TaMoRhCu5 (Amm2)

This crystal was built from Mo2RhCo5 (Amm2) by replacing Co by Cu, then making a 1 + 1 superlattice of Mo and Ta (100) planes ({0001} on the underlying hexagonal axes).

Method
The geometry is from r2SCAN (our DFT code, 500 eV cutoff) under symmetry constraints. Single-point runs followed with the hybrid HSE06 (our DFT code) and the hybrid HSE03 (our DFT code). Values from PBEsol (VASP) follow a separate relaxation.

Computing times, on virtual CPUs of a shared AMD EPYC server
Method | k-points | One run
r2SCAN (our DFT code) | 10×9×9 | 2.6 min on 2 CPUs
r2SCAN (GPAW) | 10×9×9 | not given
PBEsol (VASP) | 10×9×9 | not given
r2SCAN+SOC (our DFT code) | 10×9×9 | 2.8 min on 4 CPUs
HSE06 (our DFT code) | 10×9×9 | 1.9 min on 16 CPUs
HSE03 (our DFT code) | 10×9×9 | 1.8 min on 16 CPUs
One run is the wall time to compute the 8-atom cell from scratch, at fixed geometry with those k-points, plus any analysis of its bands, orbitals and charges, which differs between methods.

HSE06 tends to make a metal's bands too wide and its moments too large, so a GGA is often nearer to measurement. HSE03 tends to make a metal's bands too wide and its moments too large, so a GGA is often nearer to measurement. HSE03 is the screened hybrid HSE with about the range that was first printed for it, which is shorter than HSE06's. The density of states is a broadened average over interpolated bands, and can be 20% or more from the value at the Fermi level itself.

Structure
The crystal is orthorhombic, Amm2 (No. 38), with a = 4.228 Å, b = 5.502 Å, c = 9.064 Å. Its sites are Cu 2a (0, 0, 0.495), 4d (0, 0.266, 0.260), 4e (1/2, 0.232, 0.423); Ta 2a (0, 0, 0.014); Mo 2b (1/2, 0, 0.677); Rh 2b (1/2, 0, 0.175).

Properties
Property | Method and value
Formation energy (eV/atom) | r2SCAN gives 0.140, PBEsol gives 0.138
Volume per atom (Å³) | r2SCAN gives 13.18, PBEsol gives 13.03
Density of states within 0.4 eV of E_F (states/eV per atom) | r2SCAN gives 0.72, HSE06 gives 0.52, PBEsol gives 0.78, HSE03 gives 0.58

It has no band gap in r2SCAN. It has none in HSE06 or HSE03 either. The machine-learned potential PET-OMat-S has no result, as it relaxes the crystal to another structure.

Stability
In r2SCAN it is unstable against its elements.